Crystal record: Au3TaS4 (P-43m)

Au3TaS4 was derived from Cu3TaS4 (P-43m) by replacing Cu by Au.

We optimised the atoms and lattice with plane-wave PBEsol in VASP, keeping the symmetry. We then ran the hybrid HSE06 (VASP) on the result. For comparison we relaxed it with the machine-learned potential MACE-MPA-0.

Computing times, on virtual CPUs of a shared Intel Xeon server
Method | k-points | One run
PBEsol (VASP) | 4×4×4 | not given
MS2 (GPAW) | 4×4×4 | 2.1 min on 2 CPUs
HSE06 (VASP) | 3×3×3 | not given
MACE-MPA-0 | n/a | under 1 s on 1 CPU
One run is the wall time to compute the 8-atom cell from scratch, at fixed geometry with those k-points, plus any analysis of its bands, orbitals and charges, which differs between methods.

The formation energy's elemental references include the S8 molecule.

Property | PBEsol | HSE06 | MACE-MPA-0
Band gap (eV) | 0.44 | 1.44 | n/a
Formation energy (eV/atom) | −0.356 | n/a | −0.330
Volume per atom (Å³) | 25.17 | n/a | 25.38
Bulk modulus (GPa) | 41 | n/a | 26
Harmonic-mean electron mass (m_e) | 0.218 | n/a | n/a

In PBEsol the gap is indirect; the valence edge is mainly Au d and S p; the conduction edge is mainly Au s and S s.

At 0 K, PBEsol finds no imaginary vibration at the zone centre, though MACE-MPA-0 finds a vibration that is very soft or unstable.

The crystal is cubic (P-43m). Its primitive cell in JSON:
{"lattice_angstrom": [[5.8615, 0.0, 0.0], [0.0, 5.8615, 0.0], [0.0, 0.0, 5.8615]], "species": ["S", "S", "S", "S", "Au", "Au", "Au", "Ta"], "fractional": [[0.2318, 0.7682, 0.7682], [0.7682, 0.7682, 0.2318], [0.7682, 0.2318, 0.7682], [0.2318, 0.2318, 0.2318], [0.0, 0.0, 0.5], [0.0, 0.5, 0.0], [0.5, 0.0, 0.0], [0.0, 0.0, 0.0]]}